Relaxed structures: SiGe

In SiGe, every Ge atom was replaced by C or Sn. Each began in the structure of SiGe, and the atoms and the lattice relaxed within its symmetry.

SiGe (Cm), relaxed in PBE:
{"group": "Cm", "cell": {"a": 20.569, "b": 3.965, "c": 6.856, "beta": 109.41}, "sites": [["Ge", "2a", 0.0397, 0, 0.373], ["Ge", "2a", 0.1671, 0, 0.5044], ["Ge", "2a", 0.2093, 0.5, 0.3705], ["Ge", "2a", 0.3319, 0, 0], ["Ge", "2a", 0.3759, 0.5, 0.8709], ["Ge", "2a", 0.3762, 0, 0.3819], ["Si", "2a", 0.0007, 0.5, 0.5061], ["Si", "2a", 0.0014, 0, 0.9956], ["Si", "2a", 0.0423, 0.5, 0.8754], ["Si", "2a", 0.1655, 0.5, 0.9948], ["Si", "2a", 0.2066, 0, 0.8784], ["Si", "2a", 0.3335, 0.5, 0.4991]]}

SiGe (Cm), relaxed in r2SCAN:
{"group": "Cm", "cell": {"a": 20.377, "b": 3.927, "c": 6.792, "beta": 109.42}, "sites": [["Ge", "2a", 0.124, 0.5, 0.6191], ["Ge", "2a", 0.1242, 0, 0.1286], ["Ge", "2a", 0.1679, 0.5, 0.0001], ["Ge", "2a", 0.2908, 0, 0.6289], ["Ge", "2a", 0.333, 0.5, 0.4962], ["Ge", "2a", 0.4601, 0.5, 0.6268], ["Si", "2a", 0.1665, 0, 0.5007], ["Si", "2a", 0.2931, 0.5, 0.1221], ["Si", "2a", 0.3343, 0, 0.0044], ["Si", "2a", 0.4578, 0, 0.1246], ["Si", "2a", 0.4988, 0.5, 0.0036], ["Si", "2a", 0.4995, 0, 0.4949]]}

SiSn (Cm), relaxed in PBE:
{"group": "Cm", "cell": {"a": 22.271, "b": 4.254, "c": 7.47, "beta": 109.5}, "sites": [["Si", "2a", 0.004, 0.5, 0.4822], ["Si", "2a", 0.0065, 0, 0.0304], ["Si", "2a", 0.0443, 0.5, 0.2148], ["Si", "2a", 0.1606, 0.5, 0.3403], ["Si", "2a", 0.2, 0, 0.5117], ["Si", "2a", 0.3339, 0.5, 0.1714], ["Sn", "2a", 0.0354, 0, 0.7048], ["Sn", "2a", 0.1681, 0, 0.8167], ["Sn", "2a", 0.211, 0.5, 0.0666], ["Sn", "2a", 0.3263, 0, 0.6507], ["Sn", "2a", 0.3793, 0.5, 0.8974], ["Sn", "2a", 0.3807, 0, 0.3631]]}

SiSn (Cm), relaxed in r2SCAN:
{"group": "Cm", "cell": {"a": 22.07, "b": 4.225, "c": 7.389, "beta": 109.52}, "sites": [["Si", "2a", 0.0036, 0.5, 0.4827], ["Si", "2a", 0.0058, 0, 0.028], ["Si", "2a", 0.0443, 0.5, 0.2142], ["Si", "2a", 0.1609, 0.5, 0.3393], ["Si", "2a", 0.2004, 0, 0.5132], ["Si", "2a", 0.3343, 0.5, 0.1726], ["Sn", "2a", 0.0358, 0, 0.7045], ["Sn", "2a", 0.1683, 0, 0.8182], ["Sn", "2a", 0.2112, 0.5, 0.065], ["Sn", "2a", 0.3267, 0, 0.6527], ["Sn", "2a", 0.3786, 0.5, 0.8959], ["Sn", "2a", 0.3802, 0, 0.3637]]}
